Relaxed structures: VRuFePt

One point defect at a time was put into VRuFePt: V vacancy; V-on-Fe antisite; Fe-on-Ru antisite. The perfect cell has 32 atoms. Its lattice was held, and the atoms relaxed.

A neutral V vacancy in VRuFePt (Pmmm), 32-atom cell, spin-polarized, relaxed in r2SCAN (doubtful):
{"group": "Fmmm", "cell": {"a": 7.95, "b": 14.381, "c": 15.297}, "sites": [["Fe", "16j", 0.25, 0.25, 0.1268], ["Fe", "16n", 0.2461, 0, 0.1221], ["Pt", "16k", 0.25, 0.1232, 0.25], ["Pt", "16o", 0.2455, 0.125, 0], ["Ru", "16m", 0, 0.1216, 0.3738], ["Ru", "16m", 0, 0.1269, 0.1237], ["V", "4b", 0, 0, 0.5], ["V", "8c", 0, 0.25, 0.25], ["V", "8h", 0, 0.2432, 0.5], ["V", "8i", 0, 0, 0.2419]]}

A neutral V vacancy in VRuFePt (Pmmm), 32-atom cell, spin-polarized, relaxed in PBEsol (doubtful):
{"group": "Fmmm", "cell": {"a": 7.661, "b": 14.485, "c": 14.873}, "sites": [["Fe", "16j", 0.25, 0.25, 0.1252], ["Fe", "16n", 0.2489, 0, 0.1248], ["Pt", "16k", 0.25, 0.125, 0.25], ["Pt", "16o", 0.2477, 0.124, 0], ["Ru", "16m", 0, 0.124, 0.3747], ["Ru", "16m", 0, 0.1248, 0.1242], ["V", "4b", 0, 0, 0.5], ["V", "8c", 0, 0.25, 0.25], ["V", "8h", 0, 0.2463, 0.5], ["V", "8i", 0, 0, 0.2467]]}

A neutral V-on-Fe antisite in VRuFePt (Pmmm), 32-atom cell, spin-polarized, relaxed in r2SCAN (doubtful):
{"group": "Fmmm", "cell": {"a": 7.95, "b": 14.381, "c": 15.297}, "sites": [["Fe", "4a", 0, 0, 0], ["Fe", "8c", 0, 0.25, 0.25], ["Fe", "8h", 0, 0.2491, 0.5], ["Fe", "8i", 0, 0, 0.2499], ["Pt", "16m", 0, 0.1243, 0.3743], ["Pt", "16m", 0, 0.1251, 0.1246], ["Ru", "16k", 0.25, 0.1317, 0.25], ["Ru", "16o", 0.2496, 0.1159, 0.5], ["V", "4b", 0, 0, 0.5], ["V", "16j", 0.25, 0.25, 0.1161], ["V", "16n", 0.2487, 0, 0.1364]]}

A neutral V-on-Fe antisite in VRuFePt (Pmmm), 32-atom cell, spin-polarized, relaxed in PBEsol (doubtful):
{"group": "Fmmm", "cell": {"a": 7.661, "b": 14.485, "c": 14.873}, "sites": [["Fe", "4a", 0, 0, 0], ["Fe", "8c", 0, 0.25, 0.25], ["Fe", "8h", 0, 0.2484, 0.5], ["Fe", "8i", 0, 0, 0.2493], ["Pt", "16m", 0, 0.1242, 0.3738], ["Pt", "16m", 0, 0.1257, 0.1249], ["Ru", "16k", 0.25, 0.1268, 0.25], ["Ru", "16o", 0.2489, 0.1225, 0], ["V", "4b", 0, 0, 0.5], ["V", "16j", 0.25, 0.25, 0.1226], ["V", "16n", 0.2437, 0, 0.1308]]}

A neutral Fe-on-Ru antisite in VRuFePt (Pmmm), 32-atom cell, spin-polarized, relaxed in r2SCAN (doubtful):
{"group": "Fmmm", "cell": {"a": 7.95, "b": 14.381, "c": 15.297}, "sites": [["Fe", "4a", 0, 0, 0], ["Fe", "16k", 0.25, 0.1243, 0.25], ["Fe", "16o", 0.2473, 0.126, 0.5], ["Pt", "16j", 0.25, 0.25, 0.1249], ["Pt", "16n", 0.2459, 0, 0.1233], ["Ru", "4b", 0, 0, 0.5], ["Ru", "8c", 0, 0.25, 0.25], ["Ru", "8h", 0, 0.2444, 0], ["Ru", "8i", 0, 0, 0.2513], ["V", "16m", 0, 0.1248, 0.3768], ["V", "16m", 0, 0.1265, 0.1285]]}

A neutral Fe-on-Ru antisite in VRuFePt (Pmmm), 32-atom cell, spin-polarized, relaxed in PBEsol (doubtful):
{"group": "Fmmm", "cell": {"a": 7.661, "b": 14.485, "c": 14.873}, "sites": [["Fe", "4a", 0, 0, 0], ["Fe", "16k", 0.25, 0.1249, 0.25], ["Fe", "16o", 0.2472, 0.1247, 0], ["Pt", "16j", 0.25, 0.25, 0.1249], ["Pt", "16n", 0.2462, 0, 0.1236], ["Ru", "4b", 0, 0, 0.5], ["Ru", "8c", 0, 0.25, 0.25], ["Ru", "8h", 0, 0.2496, 0.5], ["Ru", "8i", 0, 0, 0.2509], ["V", "16m", 0, 0.1246, 0.3748], ["V", "16m", 0, 0.125, 0.1242]]}
